Trigonal GdCr3B4O12 from first principles

The starting structure is Materials Project mp-1105604.

Method
VASP relaxed the atoms and the lattice in PBE+U, with PBE PAW potentials (B, O, Cr_pv, Gd), a 520 eV cutoff, Gaussian smearing of 0.05 eV, U = 3.7 eV on Cr d, U = 6 eV on Gd f and 4×4×4 k-points along the computed cell's own vectors. The spins are collinear and spin–orbit coupling is left out, so no moment has an orbital part. An atom's moment is the part within a sphere round it, so the atoms' moments needn't add up to the cell's. In a test, such moments on V to Ni lay typically 0.2 to 0.4 μB from measured ordered moments. In a test, a search of spin orders like the one below ended with antiparallel spins for three in four known antiferromagnets, and with parallel ones for seven in eight ferromagnets.

Computing times, on virtual CPUs of a shared server
Method | k-points | Work | Runs | Total CPU time
PBE+U (VASP) | 4×4×4 | 1 cell of 20 atoms, relaxed | 4 | 77 min
A total includes any relaxation, mostly from another method's geometry, and further runs for band edges, spin states, other properties or references, whose cells and meshes can differ.

The PBE+U formation energy is against the pure elements, each relaxed by the same method but with no U on Cr. It includes the fitted corrections of Wang et al. (2021) that the Materials Project uses: −0.687 eV for each O and −1.999 eV for each Cr. In a test on known compounds, such values lay typically 0.05 eV per atom from measured enthalpies, and over 0.18 in one case of ten. It doesn't show whether the crystal is stable against other compounds.

Structure
The crystal is trigonal, R32 (No. 155, hexagonal axes), with a = 9.604 Å, c = 7.647 Å. These and the sites are of the conventional cell, and the computed one has 20 atoms.

Element | Site | Position | Spin moment in PBE+U (μB)
B | 3a | 0, 0, 0 | 0.02
B | 9d | 0, 0.5555, 0 | 0.01
O | 9d | 0, 0.1444, 0 | −0.02
O | 9d | 0, 0.4105, 0 | −0.03
O | 18f | 0.2134, 0.1864, 0.3177 | −0.02
Cr | 9e | 0, 0.4460, 1/2 | 2.94
Gd | 3b | 0, 0, 1/2 | 6.85

Results
Net spin moment of the 20-atom cell: PBE+U gives 16.00 μB
Formation energy: PBE+U gives −2.834 eV/atom
Volume: PBE+U gives 10.18 Å³ per atom

In PBE+U the state given has parallel spins, and a gap at the computed k-points. Its spins started with sizes of 4 μB on Cr and 7 μB on Gd. The crystal was first relaxed from a start with parallel spins, and two other patterns of signs were then tried at that geometry. The first state is the one given. The nearest other had antiparallel spins that don't cancel, with a net moment of 2.00 μB for this cell, and lay 2 meV per atom of Cr or Gd above it. So small a difference leaves the true order open. The relaxation kept the symmetry of the atoms and their starting spins. Any distortions of under 0.02 Å were then averaged out.

Experiment
The measured lattice constant a is 9.47 Å at 300 K (Kuzmin et al., 2023), while PBE+U gives 9.604 Å. The measured lattice constant c is 7.4976 Å at 300 K (Kuzmin et al., 2023), while PBE+U gives 7.647 Å.